Relaxed structures: NbPt2

In NbPt2, one Nb atom in 9 was replaced by In or Bi. All runs used one cell of 27 atoms, in which the atoms and the lattice relaxed.

In substituting for Nb in NbPt2 (Immm), 1 in 9, relaxed in r2SCAN:
{"group": "Immm", "cell": {"a": 8.488, "b": 8.558, "c": 11.849}, "sites": [["In", "2a", 0, 0, 0], ["Nb", "4e", 0.1638, 0.5, 0.5], ["Nb", "4i", 0, 0, 0.3333], ["Nb", "8m", 0.1671, 0.5, 0.1668], ["Pt", "4g", 0, 0.3404, 0], ["Pt", "8l", 0, 0.3365, 0.3338], ["Pt", "8n", 0.167, 0.164, 0.5], ["Pt", "16o", 0.1698, 0.166, 0.168]]}

In substituting for Nb in NbPt2 (Immm), 1 in 9, relaxed in PBEsol:
{"group": "Immm", "cell": {"a": 8.428, "b": 8.493, "c": 11.81}, "sites": [["In", "2a", 0, 0, 0], ["Nb", "4e", 0.1649, 0.5, 0.5], ["Nb", "4i", 0, 0, 0.3334], ["Nb", "8m", 0.1669, 0.5, 0.1669], ["Pt", "4g", 0, 0.3403, 0], ["Pt", "8l", 0, 0.3364, 0.3342], ["Pt", "8n", 0.1672, 0.1642, 0.5], ["Pt", "16o", 0.1697, 0.1663, 0.1681]]}

In substituting for Nb in NbPt2 (Immm), 1 in 9, relaxed in HSE06:
{"group": "Immm", "cell": {"a": 8.454, "b": 8.531, "c": 11.8}, "sites": [["In", "2a", 0, 0, 0], ["Nb", "4e", 0.1645, 0.5, 0.5], ["Nb", "4i", 0, 0, 0.3335], ["Nb", "8m", 0.1668, 0.5, 0.1669], ["Pt", "4g", 0, 0.3406, 0], ["Pt", "8l", 0, 0.3368, 0.3341], ["Pt", "8n", 0.1671, 0.1637, 0.5], ["Pt", "16o", 0.1698, 0.1656, 0.1679]]}

Bi substituting for Nb in NbPt2 (Immm), 1 in 9, relaxed in r2SCAN:
{"group": "Immm", "cell": {"a": 8.465, "b": 8.556, "c": 12.013}, "sites": [["Bi", "2a", 0, 0, 0], ["Nb", "4e", 0.1591, 0.5, 0.5], ["Nb", "4i", 0, 0, 0.335], ["Nb", "8m", 0.1665, 0.5, 0.1669], ["Pt", "4g", 0, 0.3419, 0], ["Pt", "8l", 0, 0.337, 0.3342], ["Pt", "8n", 0.1673, 0.1651, 0.5], ["Pt", "16o", 0.1702, 0.1679, 0.1708]]}

Bi substituting for Nb in NbPt2 (Immm), 1 in 9, relaxed in PBEsol:
{"group": "Immm", "cell": {"a": 8.411, "b": 8.494, "c": 11.956}, "sites": [["Bi", "2a", 0, 0, 0], ["Nb", "4e", 0.1609, 0.5, 0.5], ["Nb", "4i", 0, 0, 0.3349], ["Nb", "8m", 0.1664, 0.5, 0.1669], ["Pt", "4g", 0, 0.3417, 0], ["Pt", "8l", 0, 0.337, 0.3346], ["Pt", "8n", 0.1674, 0.1652, 0.5], ["Pt", "16o", 0.1701, 0.1681, 0.1708]]}

Bi substituting for Nb in NbPt2 (Immm), 1 in 9, relaxed in HSE06:
{"group": "Immm", "cell": {"a": 8.421, "b": 8.521, "c": 11.976}, "sites": [["Bi", "2a", 0, 0, 0], ["Nb", "4e", 0.1574, 0.5, 0.5], ["Nb", "4i", 0, 0, 0.335], ["Nb", "8m", 0.1662, 0.5, 0.1671], ["Pt", "4g", 0, 0.342, 0], ["Pt", "8l", 0, 0.337, 0.3338], ["Pt", "8n", 0.1672, 0.1648, 0.5], ["Pt", "16o", 0.1699, 0.1676, 0.1702]]}
